Relaxed structures: YCu4

Films of YCu4 with (001) faces were cut to different thicknesses. Each has the bulk's composition, and bare surfaces. The in-plane lattice was held at the bulk's, and all atoms relaxed.

YCu4 (I4/mmm), relaxed in r2SCAN:
{"group": "I4/mmm", "cell": {"a": 5.815, "c": 4.5}, "sites": [["Cu", "8j", 0, 0.3027, 0.5], ["Y", "2a", 0, 0, 0]]}

YCu4 (I4/mmm), relaxed in PBEsol:
{"group": "I4/mmm", "cell": {"a": 5.791, "c": 4.441}, "sites": [["Cu", "8j", 0, 0.3025, 0.5], ["Y", "2a", 0, 0, 0]]}

YCu4 (I4/mmm), relaxed in r2SCAN+D3(BJ)-ATM:
{"group": "I4/mmm", "cell": {"a": 5.791, "c": 4.476}, "sites": [["Cu", "8j", 0, 0.3027, 0.5], ["Y", "2a", 0, 0, 0]]}

The (001) surface of YCu4 (I4/mmm), 4.4 Å film, relaxed in r2SCAN:
10
Lattice="5.8151 0 0 0 5.8151 0 0 0 15.2242" pbc="T T F"
Y 2.908 2.908 6.315
Cu 1.703 0 6.695
Cu 4.112 0 6.695
Cu 0 1.703 6.695
Cu 0 4.112 6.695
Cu 2.908 1.205 8.529
Cu 1.205 2.908 8.529
Cu 4.61 2.908 8.529
Cu 2.908 4.61 8.529
Y 0 0 8.909

The (001) surface of YCu4 (I4/mmm), 4.4 Å film, relaxed in PBEsol:
10
Lattice="5.7911 0 0 0 5.7911 0 0 0 15.2242" pbc="T T F"
Y 2.896 2.896 6.34
Cu 1.696 0 6.696
Cu 4.095 0 6.696
Cu 0 1.696 6.696
Cu 0 4.095 6.696
Cu 2.896 1.2 8.528
Cu 1.2 2.896 8.528
Cu 4.591 2.896 8.528
Cu 2.896 4.591 8.528
Y 0 0 8.885

The (001) surface of YCu4 (I4/mmm), 4.4 Å film, relaxed in r2SCAN+D3(BJ)-ATM:
10
Lattice="5.7911 0 0 0 5.7911 0 0 0 15.2242" pbc="T T F"
Y 2.896 2.896 6.309
Cu 1.696 0 6.693
Cu 4.095 0 6.693
Cu 0 1.696 6.693
Cu 0 4.095 6.693
Cu 2.896 1.2 8.531
Cu 1.2 2.896 8.531
Cu 4.591 2.896 8.531
Cu 2.896 4.591 8.531
Y 0 0 8.915

The (001) surface of YCu4 (I4/mmm), 6.7 Å film, relaxed in r2SCAN:
15
Lattice="5.8151 0 0 0 5.8151 0 0 0 17.4483" pbc="T T F"
Y 2.908 2.908 6.459
Cu 1.734 0 6.619
Cu 4.081 0 6.619
Cu 0 1.734 6.619
Cu 0 4.081 6.619
Y 0 0 8.724
Cu 2.908 1.177 8.724
Cu 1.177 2.908 8.724
Cu 4.639 2.908 8.724
Cu 2.908 4.639 8.724
Cu 1.734 0 10.829
Cu 4.081 0 10.829
Cu 0 1.734 10.829
Cu 0 4.081 10.829
Y 2.908 2.908 10.989

The (001) surface of YCu4 (I4/mmm), 6.7 Å film, relaxed in PBEsol:
15
Lattice="5.7911 0 0 0 5.7911 0 0 0 17.4483" pbc="T T F"
Y 2.896 2.896 6.486
Cu 1.727 0 6.639
Cu 4.064 0 6.639
Cu 0 1.727 6.639
Cu 0 4.064 6.639
Y 0 0 8.724
Cu 2.896 1.172 8.724
Cu 1.172 2.896 8.724
Cu 4.619 2.896 8.724
Cu 2.896 4.619 8.724
Cu 1.727 0 10.809
Cu 4.064 0 10.809
Cu 0 1.727 10.809
Cu 0 4.064 10.809
Y 2.896 2.896 10.962

The (001) surface of YCu4 (I4/mmm), 6.7 Å film, relaxed in r2SCAN+D3(BJ)-ATM:
15
Lattice="5.7911 0 0 0 5.7911 0 0 0 17.4483" pbc="T T F"
Y 2.896 2.896 6.457
Cu 1.727 0 6.624
Cu 4.064 0 6.624
Cu 0 1.727 6.624
Cu 0 4.064 6.624
Y 0 0 8.724
Cu 2.896 1.173 8.724
Cu 1.173 2.896 8.724
Cu 4.618 2.896 8.724
Cu 2.896 4.618 8.724
Cu 1.727 0 10.824
Cu 4.064 0 10.824
Cu 0 1.727 10.824
Cu 0 4.064 10.824
Y 2.896 2.896 10.991

The (001) surface of YCu4 (I4/mmm), 8.9 Å film, relaxed in r2SCAN:
20
Lattice="5.8151 0 0 0 5.8151 0 0 0 19.6725" pbc="T T F"
Y 2.908 2.908 6.336
Cu 1.718 0 6.615
Cu 4.097 0 6.615
Cu 0 1.718 6.615
Cu 0 4.097 6.615
Cu 2.908 1.163 8.585
Cu 1.163 2.908 8.585
Cu 4.652 2.908 8.585
Cu 2.908 4.652 8.585
Y 0 0 8.866
Y 2.908 2.908 10.806
Cu 1.744 0 11.087
Cu 4.071 0 11.087
Cu 0 1.744 11.087
Cu 0 4.071 11.087
Cu 2.908 1.189 13.057
Cu 1.189 2.908 13.057
Cu 4.626 2.908 13.057
Cu 2.908 4.626 13.057
Y 0 0 13.337

The (001) surface of YCu4 (I4/mmm), 8.9 Å film, relaxed in PBEsol:
20
Lattice="5.7911 0 0 0 5.7911 0 0 0 19.6725" pbc="T T F"
Y 2.896 2.896 6.401
Cu 1.713 0 6.652
Cu 4.078 0 6.652
Cu 0 1.713 6.652
Cu 0 4.078 6.652
Cu 2.896 1.158 8.629
Cu 1.158 2.896 8.629
Cu 4.633 2.896 8.629
Cu 2.896 4.633 8.629
Y 0 0 8.857
Y 2.896 2.896 10.816
Cu 1.737 0 11.044
Cu 4.054 0 11.044
Cu 0 1.737 11.044
Cu 0 4.054 11.044
Cu 2.896 1.182 13.02
Cu 1.182 2.896 13.02
Cu 4.609 2.896 13.02
Cu 2.896 4.609 13.02
Y 0 0 13.272

The (001) surface of YCu4 (I4/mmm), 8.9 Å film, relaxed in r2SCAN+D3(BJ)-ATM:
20
Lattice="5.7911 0 0 0 5.7911 0 0 0 19.6725" pbc="T T F"
Y 2.896 2.896 6.347
Cu 1.712 0 6.625
Cu 4.079 0 6.625
Cu 0 1.712 6.625
Cu 0 4.079 6.625
Cu 2.896 1.158 8.604
Cu 1.158 2.896 8.604
Cu 4.633 2.896 8.604
Cu 2.896 4.633 8.604
Y 0 0 8.864
Y 2.896 2.896 10.809
Cu 1.737 0 11.069
Cu 4.054 0 11.069
Cu 0 1.737 11.069
Cu 0 4.054 11.069
Cu 2.896 1.184 13.047
Cu 1.184 2.896 13.047
Cu 4.607 2.896 13.047
Cu 2.896 4.607 13.047
Y 0 0 13.325
